Monoclinic BaSr3Au4Si4 from first principles

This crystal was derived from BaAuSn (P63/mmc) by replacing 75% of the Ba by Sr in an ordered pattern, then replacing Sn by Si.

The geometry is from r2SCAN (VASP, 520 eV cutoff) under symmetry constraints. Values from PBEsol (VASP), the machine-learned potential SevenNet-l3i5 and vdW-DF2 (VASP) follow a separate relaxation.

Computing times, on virtual CPUs of a shared Intel Xeon server
Method | k-points | One run
r2SCAN (VASP) | 7×4×7 | 3.9 min on 8 CPUs
PBEsol (VASP) | 7×4×7 | 3.4 min on 4 CPUs
vdW-DF2 (VASP) | 7×4×7 | 3.8 min on 8 CPUs
SevenNet-l3i5 | n/a | under 1 s on 1 CPU
One run is the wall time to compute the 12-atom cell from scratch, at fixed geometry with those k-points, plus any analysis of its bands, orbitals and charges, which differs between methods.

The cell's proportions changed by 27% as it relaxed. vdW-DF2 is the second nonlocal van der Waals functional, made for molecules. The density of states is a broadened average over interpolated bands, and can be 20% or more from the value at the Fermi level itself.

The crystal is monoclinic (C2/m). Its primitive cell in extended XYZ format, in Å:
12
Lattice="-4.2977 0 0 0 7.3977 0.0035 2.1489 -3.701 -9.5424" pbc="T T T"
Si -2.149 6.139 -2.328
Si 0 2.479 -2.364
Si 0 -2.481 -7.176
Si -2.149 1.257 -7.209
Sr 0 7.393 -0.007
Sr 0 0.003 -9.53
Sr -2.149 3.698 -4.769
Ba 0 -0.001 -4.77
Au -2.149 -1.252 -7.235
Au 0 2.468 -7.223
Au 0 4.928 -2.314
Au -2.149 1.25 -2.305

Property | Method and value
Formation energy (eV/atom) | r2SCAN gives −0.693, PBEsol gives −0.644, SevenNet-l3i5 gives −0.616, vdW-DF2 gives −0.628
Volume per atom (Å³) | r2SCAN gives 25.28, PBEsol gives 24.57, SevenNet-l3i5 gives 25.89, vdW-DF2 gives 27.56
Bulk modulus (GPa) | SevenNet-l3i5 gives 60
Density of states within 0.4 eV of E_F (states/eV per atom) | r2SCAN gives 0.59, PBEsol gives 0.63, vdW-DF2 gives 0.73

It has no band gap in r2SCAN, and the states at the Fermi level are mainly Si p and Au d.

At 0 K, SevenNet-l3i5 finds no imaginary vibration in a supercell of 24 atoms.